RuIrCu (P4/nmm)

The starting structure is a calculated one from the Alexandria database (agm001013708).

Method
We optimised the atoms and lattice with plane-wave r2SCAN in our DFT code, keeping the symmetry. We then ran the hybrid HSE06 (our DFT code) on the result. For comparison we relaxed it with PBEsol (our DFT code) and the machine-learned potential MACE-MPA-0.

Computing times, on virtual CPUs of a shared AMD EPYC server
Method | k-points | One run
r2SCAN (our DFT code) | 14×14×4 | 49 s on 1 CPU
r2SCAN (VASP) | 14×14×4 | not given
PBEsol (our DFT code) | 14×14×4 | 39 s on 1 CPU
r2SCAN+D3(BJ)-ATM (our DFT code) | 14×14×4 | 33 s on 1 CPU
HSE06 (our DFT code) | 13×13×4 | 61 s on 8 CPUs
HISS (our DFT code) | 13×13×4 | 42 s on 8 CPUs
MACE-MPA-0 | n/a | under 1 s on 1 CPU
PBEsol+DMFT (w2dynamics) | 18×18×4 | not given
One run is the wall time to compute the 6-atom cell from scratch, at fixed geometry with those k-points, plus any analysis of its bands, orbitals and charges, which differs between methods. DMFT's k-points and times are for primitive cells, which can have fewer atoms, and one run covers its bands and all the iterations of its loop.

HSE06 tends to make a metal's bands too wide and its moments too large, so a GGA is often nearer to measurement. The density of states is a broadened average over interpolated bands, and can be 20% or more from the value at the Fermi level itself.

Structure
The crystal is tetragonal (P4/nmm). Its primitive cell in POSCAR format:
RuIrCu
1.0
2.695 0 0
0 2.695 0
0 0 10.8711
Cu Ru Ir
2 2 2
Direct
0.5 0 0.4262
0 0.5 0.5738
0.5 0 0.0915
0 0.5 0.9085
0.5 0 0.7424
0 0.5 0.2576

Properties
Property | r2SCAN | HSE06 | PBEsol | MACE-MPA-0
Formation energy (eV/atom) | 0.042 | n/a | 0.049 | 0.043
Volume per atom (Å³) | 13.16 | n/a | 13.00 | 13.52
Bulk modulus (GPa) | n/a | n/a | 272 | 230
Density of states at E_F (states/eV per atom) | 0.70 | 0.55 | 0.72 | n/a
Shear modulus (GPa) | n/a | n/a | 149 | 122
Debye temperature from elasticity (K) | n/a | n/a | 441 | 402
Highest phonon at Γ (cm⁻¹) | n/a | n/a | 250 | 212

It has no band gap in r2SCAN, and the states at the Fermi level are mainly Ru d and Ir d. It has none in HSE06 or HISS either. Dynamical mean-field theory (PBEsol+DMFT in w2dynamics; U = 4.7 eV and J = 0.62 eV on Ru d) describes the paramagnet at 600 K. Such results depend on U and J. The paramagnet is a Fermi liquid. It has a mass enhancement of 1.1 and no large unscreened d moment.

Stability
At 0 K, PBEsol finds no imaginary vibration at the zone centre. In r2SCAN it is unstable against its elements.